Computed properties of TiAu4Zn3 (P4/mmm)

The starting structure is a calculated one from the Alexandria database (agm005917028).

The geometry is from r2SCAN (our DFT code, 500 eV cutoff) under symmetry constraints. Single-point runs followed with the hybrid HSE06 (our DFT code). Values from PBEsol (our DFT code) and the machine-learned potential PET-OMAD-S follow a separate relaxation.

Computing times, on virtual CPUs of a shared AMD EPYC server
Method | k-points | One run
r2SCAN (our DFT code) | 8×8×6 | 50 s on 1 CPU
r2SCAN (VASP) | 8×8×6 | not given
PBEsol (our DFT code) | 8×8×6 | 45 s on 1 CPU
r2SCAN+SOC (our DFT code) | 8×8×6 | 68 s on 2 CPUs
HSE06 (our DFT code) | 7×7×5 | 47 s on 6 CPUs
PET-OMAD-S | n/a | under 1 s on 1 CPU
One run is the wall time to compute the 8-atom cell from scratch, at fixed geometry with those k-points, plus any analysis of its bands, orbitals and charges, which differs between methods.

HSE06 tends to make a metal's bands too wide and its moments too large, so a GGA is often nearer to measurement. The density of states is a broadened average over interpolated bands, and can be 20% or more from the value at the Fermi level itself.

Property | r2SCAN | HSE06 | PBEsol | PET-OMAD-S
Formation energy (eV/atom) | −0.277 | n/a | −0.280 | −0.279
Volume per atom (Å³) | 16.00 | n/a | 15.67 | 15.66
Bulk modulus (GPa) | n/a | n/a | 145 | 134
Density of states at E_F (states/eV per atom) | 0.47 | 0.39 | 0.50 | n/a
Shear modulus (GPa) | n/a | n/a | 25 | 28
Debye temperature from elasticity (K) | n/a | n/a | 183 | 192
Highest phonon at Γ (cm⁻¹) | n/a | n/a | 228 | 220

It has no band gap in r2SCAN. It has none in HSE06 either. The hybrid sX-LDA in the program VASP has no result, as it failed a test of convergence.

At 0 K, PET-OMAD-S finds a vibration that is very soft or unstable.

data_TiAu4Zn3
_symmetry_space_group_name_H-M 'P4/mmm'
_symmetry_Int_Tables_number 123
_cell_length_a 4.474
_cell_length_b 4.474
_cell_length_c 6.397
_cell_angle_alpha 90
_cell_angle_beta 90
_cell_angle_gamma 90
loop_
_atom_site_label
_atom_site_fract_x
_atom_site_fract_y
_atom_site_fract_z
Ti1 0 0 0
Zn1 0 0 0.5
Zn2 0.5 0.5 0
Zn3 0.5 0.5 0.5
Au1 0 0.5 0.2498